Computed properties of N2Se3O2 (C2/c)

N2Se3O2 was built from N2S3O2 (C2/c) by replacing S by Se.

Method
We optimised the atoms and lattice with plane-wave rev-vdW-DF2 in VASP, keeping the symmetry.

Computing times, on virtual CPUs of a shared Intel Xeon server
Method | k-points | One run
rev-vdW-DF2 (VASP) | 7×7×5 | 3 min on 12 CPUs
One run is the wall time to compute the 14-atom cell from scratch, at fixed geometry with those k-points, plus any analysis of its bands, orbitals and charges, which differs between methods.

An atom moved by 0.9 Å as the cell relaxed, so its bonds may not be those that it was built with. The cell's proportions changed by 29% as it relaxed. A machine-learned potential finds that this structure, once disturbed, distorts and gains at least 11 meV per atom. In a related crystal, the density of states within 0.4 eV of E_F still moved on a denser k-mesh. The density of states is a broadened average over interpolated bands, and can be 20% or more from the value at the Fermi level itself.

Structure
data_N2Se3O2
_symmetry_space_group_name_H-M 'C2/c'
_symmetry_Int_Tables_number 15
_cell_length_a 18.269
_cell_length_b 4.482
_cell_length_c 6.158
_cell_angle_alpha 90
_cell_angle_beta 91.89
_cell_angle_gamma 90
loop_
_atom_site_label
_atom_site_fract_x
_atom_site_fract_y
_atom_site_fract_z
N1 0.0709 0.1502 0.257
O1 0.3264 0.1216 0.2381
Se1 0 0.4333 0.25
Se2 0.1635 0.2474 0.2635

Properties
Formation energy (eV/atom): rev-vdW-DF2 gives 0.187
Volume per atom (Å³): rev-vdW-DF2 gives 18.00
Density of states within 0.4 eV of E_F (states/eV per atom): rev-vdW-DF2 gives 0.12

It has no band gap in rev-vdW-DF2, and the states at the Fermi level are mainly Se p and N p. r2SCAN+D3(BJ) in the program VASP has no result, as it relaxes the crystal to another structure.

Stability
In rev-vdW-DF2 it is unstable against its elements.